Relaxed structures: InGa2PSb2

In InGa2PSb2, every P atom was replaced by N or As. Each began in the structure of InGa2PSb2, and the atoms and the lattice relaxed within its symmetry.

InGa2PSb2 (I-4m2), relaxed in PBE (GPAW):
{"group": "I-4m2", "cell": {"a": 4.319, "c": 18.484}, "sites": [["Ga", "4e", 0, 0, 0.3194], ["In", "2a", 0, 0, 0], ["P", "2d", 0, 0.5, 0.75], ["Sb", "4f", 0, 0.5, 0.0963]]}

InGa2AsSb2 (I-4m2), relaxed in PBEsol (VASP):
{"group": "I-4m2", "cell": {"a": 4.309, "c": 18.384}, "sites": [["As", "2d", 0, 0.5, 0.75], ["Ga", "4e", 0, 0, 0.3224], ["In", "2a", 0, 0, 0], ["Sb", "4f", 0, 0.5, 0.0949]]}

InGa2AsSb2 (I-4m2), held on the lattice of InGa2PSb2, relaxed in PBEsol (VASP):
{"group": "I-4m2", "cell": {"a": 4.253, "c": 18.166}, "sites": [["As", "2d", 0, 0.5, 0.75], ["Ga", "4e", 0, 0, 0.3221], ["In", "2a", 0, 0, 0], ["Sb", "4f", 0, 0.5, 0.0952]]}
